CrWMo2O12 (Imm2)

This crystal was derived from WMoO6 (Imma; itself made from WO3 by substitution) by replacing 50% of the W by Te in an ordered pattern, then replacing Te by Cr.

Method
VASP relaxed the cell in LDA, with PBE PAW potentials (O, Cr_pv, Mo_sv, W_sv), a 520 eV cutoff, Gaussian smearing of 0.1 eV. A copy was also relaxed with the machine-learned potential PET-MAD-S 1.6.

Computing times, on virtual CPUs of a shared server
Method | k-points | One run
LDA (VASP) | 6×6×6 | 2.9 min on 6 CPUs
PET-MAD-S 1.6 | n/a | under 1 s on 1 CPU
One run is the wall time to compute the 16-atom cell from scratch, at fixed geometry with those k-points, plus any analysis of its bands, orbitals and charges, which differs between methods.

A machine-learned potential finds that this structure, once disturbed, distorts and gains at least 41 meV per atom. The properties listed below are for a state with no moment on Cr. Spin-orbit coupling is left out of the properties listed below, though the crystal holds W.

Properties
Band gap (eV): LDA gives 0.33
Formation energy (eV/atom): LDA gives −2.172
Volume per atom (Å³): LDA gives 13.19, PET-MAD-S 1.6 gives 14.08

In LDA the gap is indirect; the valence edge is mainly O p; the conduction edge is mainly O p.

Stability
At 0 K, PET-MAD-S 1.6 finds it unstable, with imaginary vibration at the zone centre (down to 335i cm⁻¹).

Structure
data_CrWMo2O12
_symmetry_space_group_name_H-M 'Imm2'
_symmetry_Int_Tables_number 44
_cell_length_a 7.305
_cell_length_b 7.337
_cell_length_c 7.874
_cell_angle_alpha 90
_cell_angle_beta 90
_cell_angle_gamma 90
loop_
_atom_site_label
_atom_site_fract_x
_atom_site_fract_y
_atom_site_fract_z
O1 0 0.5 0.49
O2 0 0 0.9918
O3 0.2545 0 0.2501
O4 0 0.2519 0.2474
O5 0.2615 0 0.751
O6 0 0.2495 0.7501
O7 0 0.5 0.014
O8 0 0 0.492
Mo1 0 0 0.2129
Mo2 0.5 0 0.2991
Cr1 0 0.5 0.2885
W1 0 0 0.7148